Crystal record: Pt2InS3 (P-3m1)

The starting structure is a calculated one, made by putting other elements into a structure from the Materials Project or the Crystallography Open Database and relaxing it with the learned potential PET-OMat.

r2SCAN: meta-GGA DFT (VASP), gave the structure
PBEsol: plane-wave DFT (VASP), relaxed for itself
SevenNet-l3i5: machine-learned potential, relaxed for itself
HLE17: meta-GGA DFT (VASP), at the r2SCAN geometry

Computing times, on virtual CPUs of a shared Intel Xeon server
Method | k-points | One run
r2SCAN (VASP) | 5×5×6 | 3.7 min on 2 CPUs
PBEsol (VASP) | 5×5×6 | 86 s on 2 CPUs
HLE17 (VASP) | 5×5×6 | 3.5 min on 2 CPUs
rSCAN (VASP) | 5×5×6 | 3 min on 4 CPUs
HSEsol (VASP) | 6×6×6 | 35 min on 16 CPUs
HSE06 (VASP) | 6×6×6 | 34 min on 16 CPUs
SevenNet-l3i5 | n/a | under 1 s on 1 CPU
One run is the wall time to compute the 12-atom cell from scratch, at fixed geometry with those k-points, plus any analysis of its bands, orbitals and charges, which differs between methods. HSEsol (VASP) takes its exact exchange from every second k-point along each axis. HSE06 (VASP) takes its exact exchange from every second k-point along each axis.

The formation energy's elemental references include the S8 molecule. HLE17 is the meta-GGA TPSS with its exchange raised by a quarter and its correlation halved, for band gaps. The density of states is a broadened average over interpolated bands, and can be 20% or more from the value at the Fermi level itself.

Method | Formation energy (eV/atom) | Bulk modulus (GPa) | Density of states within 0.4 eV of E_F (states/eV per atom)
r2SCAN | −0.538 | n/a | 0.29
PBEsol | −0.484 | n/a | 0.31
SevenNet-l3i5 | −0.454 | 44 | n/a
HLE17 | n/a | n/a | 0.35

At 0 K, PBEsol finds no imaginary vibration at the zone centre.

data_Pt2InS3
_symmetry_space_group_name_H-M 'P-3m1'
_symmetry_Int_Tables_number 164
_cell_length_a 7.228
_cell_length_b 7.228
_cell_length_c 5.195
_cell_angle_alpha 90
_cell_angle_beta 90
_cell_angle_gamma 120
loop_
_atom_site_label
_atom_site_fract_x
_atom_site_fract_y
_atom_site_fract_z
S1 0.1724 0.3448 0.2257
In1 0.6667 0.3333 0.3768
Pt1 0 0 0
Pt2 0 0.5 0